Relaxed structures: Ca2RuZn3

In Ca2RuZn3, a fraction x of the Ca atoms was replaced by Cd. Every composition used one cell of 12 atoms with 4 of these sites, and the atoms and the lattice relaxed.

Ca2RuZn3 (R-3m), relaxed in optPBE-vdW (VASP):
{"group": "R-3m", "cell": {"a": 5.499, "c": 13.199}, "sites": [["Ca", "6c", 0, 0, 0.372], ["Ru", "3a", 0, 0, 0], ["Zn", "9d", 0, 0.5, 0.5]]}

Ca2RuZn3 (R-3m), relaxed in r2SCAN+D3(BJ) (our DFT code):
{"group": "R-3m", "cell": {"a": 5.386, "c": 13.012}, "sites": [["Ca", "6c", 0, 0, 0.3723], ["Ru", "3a", 0, 0, 0], ["Zn", "9d", 0, 0.5, 0.5]]}

Ca3CdRu2Zn6 (R3m), relaxed in PBEsol (our DFT code):
{"group": "R3m", "cell": {"a": 5.332, "c": 25.531}, "sites": [["Ca", "3a", 0, 0, 0.183], ["Ca", "3a", 0, 0, 0.3133], ["Ca", "3a", 0, 0, 0.6905], ["Cd", "3a", 0, 0, 0.8179], ["Ru", "3a", 0, 0, 0.4993], ["Ru", "3a", 0, 0, 0.9997], ["Zn", "9b", 0.1672, 0.3344, 0.5822], ["Zn", "9b", 0.1676, 0.3351, 0.0832]]}

CaCdRuZn3 (R3m), relaxed in r2SCAN (our DFT code):
{"group": "R3m", "cell": {"a": 5.357, "c": 12.464}, "sites": [["Ca", "3a", 0, 0, 0.375], ["Cd", "3a", 0, 0, 0.6349], ["Ru", "3a", 0, 0, 0.9966], ["Zn", "9b", 0.1667, 0.3334, 0.8312]]}

CaCdRuZn3 (R3m), relaxed in PBEsol (our DFT code):
{"group": "R3m", "cell": {"a": 5.298, "c": 12.454}, "sites": [["Ca", "3a", 0, 0, 0.3746], ["Cd", "3a", 0, 0, 0.6344], ["Ru", "3a", 0, 0, 0.997], ["Zn", "9b", 0.0003, 0.5002, 0.498]]}

CaCdRuZn3 (R3m), relaxed in optPBE-vdW (VASP):
{"group": "R3m", "cell": {"a": 5.435, "c": 12.642}, "sites": [["Ca", "3a", 0, 0, 0.3745], ["Cd", "3a", 0, 0, 0.6346], ["Ru", "3a", 0, 0, 0.997], ["Zn", "9b", 0.1667, 0.3333, 0.8313]]}

CaCdRuZn3 (R3m), relaxed in r2SCAN+D3(BJ) (our DFT code):
{"group": "R3m", "cell": {"a": 5.308, "c": 12.421}, "sites": [["Ca", "3a", 0, 0, 0.3751], ["Cd", "3a", 0, 0, 0.6342], ["Ru", "3a", 0, 0, 0.9968], ["Zn", "9b", 0.1667, 0.3334, 0.8313]]}

CaCdRuZn3 (R3m), relaxed in HSE06 (our DFT code):
{"group": "R3m", "cell": {"a": 5.431, "c": 12.412}, "sites": [["Ca", "3a", 0, 0, 0.3753], ["Cd", "3a", 0, 0, 0.6352], ["Ru", "3a", 0, 0, 0.9963], ["Zn", "9b", 0.1669, 0.3339, 0.831]]}

CaCd3Ru2Zn6 (R3m), relaxed in PBEsol (our DFT code):
{"group": "R3m", "cell": {"a": 5.159, "c": 25.405}, "sites": [["Ca", "3a", 0, 0, 0.3138], ["Cd", "3a", 0, 0, 0.1827], ["Cd", "3a", 0, 0, 0.6847], ["Cd", "3a", 0, 0, 0.8163], ["Ru", "3a", 0, 0, 0.0004], ["Ru", "3a", 0, 0, 0.5005], ["Zn", "9b", 0.0009, 0.5005, 0.7506], ["Zn", "9b", 0.1668, 0.3336, 0.5833]]}

Cd2RuZn3 (R-3m), relaxed in r2SCAN (our DFT code):
{"group": "R-3m", "cell": {"a": 5.104, "c": 12.816}, "sites": [["Cd", "6c", 0, 0, 0.366], ["Ru", "3a", 0, 0, 0], ["Zn", "9d", 0, 0.5, 0.5]]}

Cd2RuZn3 (R-3m), relaxed in PBEsol (our DFT code):
{"group": "R-3m", "cell": {"a": 5.065, "c": 12.758}, "sites": [["Cd", "6c", 0, 0, 0.3665], ["Ru", "3a", 0, 0, 0], ["Zn", "9d", 0, 0.5, 0.5]]}

Cd2RuZn3 (R-3m), relaxed in optPBE-vdW (VASP):
{"group": "R-3m", "cell": {"a": 5.198, "c": 13.012}, "sites": [["Cd", "6c", 0, 0, 0.3659], ["Ru", "3a", 0, 0, 0], ["Zn", "9d", 0, 0.5, 0.5]]}

Cd2RuZn3 (R-3m), relaxed in r2SCAN+D3(BJ) (our DFT code):
{"group": "R-3m", "cell": {"a": 5.067, "c": 12.743}, "sites": [["Cd", "6c", 0, 0, 0.3667], ["Ru", "3a", 0, 0, 0], ["Zn", "9d", 0, 0.5, 0.5]]}

Cd2RuZn3 (R-3m), relaxed in HSE06 (our DFT code):
{"group": "R-3m", "cell": {"a": 5.148, "c": 12.845}, "sites": [["Cd", "6c", 0, 0, 0.3655], ["Ru", "3a", 0, 0, 0], ["Zn", "9d", 0, 0.5, 0.5]]}
